Monoclinic Pd10CdIn from first principles

This crystal was built from Pd5Zn (Cmmm) by replacing Zn by In, then replacing 50% of the In by Cd in an ordered pattern.

Method
Structure relaxed by r2SCAN in our DFT code. Relaxed separately: the hybrid HSE06 (our DFT code), PBEsol (our DFT code) and the machine-learned potential PET-OMAD-S.

Computing times, on virtual CPUs of a shared AMD EPYC server
Method | k-points | One run
r2SCAN (our DFT code) | 6×6×6 | 2.2 min on 1 CPU
PBEsol (our DFT code) | 6×6×6 | 73 s on 1 CPU
TPSS (VASP) | 6×6×6 | not given
OFR2 (VASP) | 6×6×6 | not given
HSEsol (our DFT code) | 6×6×6 | 84 s on 12 CPUs
HSE06 (our DFT code) | 6×6×6 | 93 s on 12 CPUs
PET-OMAD-S | n/a | under 1 s on 1 CPU
One run is the wall time to compute the 12-atom cell from scratch, at fixed geometry with those k-points, plus any analysis of its bands, orbitals and charges, which differs between methods.

HSE06 tends to make a metal's bands too wide and its moments too large, so a GGA is often nearer to measurement. The density of states is a broadened average over interpolated bands, and can be 20% or more from the value at the Fermi level itself.

Structure
Monoclinic, C2/m (No. 12), with a = 7.813 Å, b = 7.977 Å, c = 6.297 Å, β = 108.0°
Cd 2a (0, 0, 0)
In 2b (0, 1/2, 0)
Pd 4e (1/4, 1/4, 0), 8j (0.084, 0.250, 0.336), 4i (0.167, 0, 0.663), 4i (0.335, 0, 0.336)

Stability
At 0 K, r2SCAN finds no imaginary vibration at the zone centre.

Properties
Formation energy (eV/atom): r2SCAN gives −0.286, HSE06 gives −0.373, PBEsol gives −0.255, PET-OMAD-S gives −0.247
Volume per atom (Å³): r2SCAN gives 15.55, HSE06 gives 15.60, PBEsol gives 15.18, PET-OMAD-S gives 15.18
Bulk modulus (GPa): PBEsol gives 182, PET-OMAD-S gives 174
Density of states within 0.4 eV of E_F (states/eV per atom): r2SCAN gives 0.86, HSE06 gives 0.58, PBEsol gives 0.94
Shear modulus (GPa): PBEsol gives 56, PET-OMAD-S gives 49
Debye temperature from elasticity (K): PBEsol gives 296, PET-OMAD-S gives 275

It has no band gap in r2SCAN, and the states at the Fermi level are mainly Pd d. It has none in HSEsol or HSE06 either. With 8×8×8 k-points in place of 6×6×6, r2SCAN gives a density of states within 0.4 eV of E_F of 0.94 states/eV per atom.